Crystal record: AlIrLi2 (I4/mmm)

This crystal was modelled from MgIrZn2 (I4/mmm) by replacing Zn by Li, then replacing Mg by Al.

r2SCAN: meta-GGA DFT (VASP), gave the structure
PBEsol: plane-wave DFT (GPAW), relaxed for itself
RPA@r2SCAN: random-phase approximation (VASP), at the r2SCAN geometry
PET-OMat-S: machine-learned potential, relaxed for itself

Computing times, on virtual CPUs of a shared Intel Xeon server
Method | k-points | One run
r2SCAN (VASP) | 13×13×13 | not given
r2SCAN (GPAW) | 13×13×13 | 2.4 min on 4 CPUs
PBEsol (GPAW) | 13×13×13 | 1.7 min on 2 CPUs
LAK (VASP) | 13×13×13 | not given
RPA@r2SCAN (VASP) | n/a | not given
PET-OMat-S | n/a | under 1 s on 1 CPU
One run is the wall time to compute the 4-atom cell from scratch, at fixed geometry with those k-points, plus any analysis of its bands, orbitals and charges, which differs between methods. The RPA's time for a cell covers about twenty starts of its program, on the primitive cell and several k-meshes, which count as one run.

A machine-learned potential finds that this structure, once disturbed, distorts and gains at least 101 meV per atom. In a related crystal, the density of states at E_F and mean Fermi velocity still moved on a denser k-mesh. The RPA's numerical error is about 5 meV per atom in a crystal with a clear gap and 15 in one without, or at times three times that, so it doesn't resolve smaller differences. The Fermi velocity is from interpolated bands, which at times puts it 10 to 20% too low. The density of states is a broadened average over interpolated bands, and can be 20% or more from the value at the Fermi level itself.

data_AlIrLi2
_symmetry_space_group_name_H-M 'I4/mmm'
_symmetry_Int_Tables_number 139
_cell_length_a 3.574
_cell_length_b 3.574
_cell_length_c 8.562
_cell_angle_alpha 90
_cell_angle_beta 90
_cell_angle_gamma 90
loop_
_atom_site_label
_atom_site_fract_x
_atom_site_fract_y
_atom_site_fract_z
Al1 0 0 0
Li1 0 0.5 0.25
Ir1 0 0 0.5

Formation energy (eV/atom): r2SCAN gives −0.377, PBEsol gives −0.274, RPA@r2SCAN gives −0.304, PET-OMat-S gives −0.350
Volume per atom (Å³): r2SCAN gives 13.67, PBEsol gives 13.70, PET-OMat-S gives 13.94
Density of states at E_F (states/eV per atom): r2SCAN gives 0.42, PBEsol gives 0.44
Mean Fermi velocity (10⁵ m/s): r2SCAN gives 6.5, PBEsol gives 6.1

It has no band gap in r2SCAN, and the states at the Fermi level are mainly Ir d.

At 0 K, PET-OMat-S finds it unstable against strain.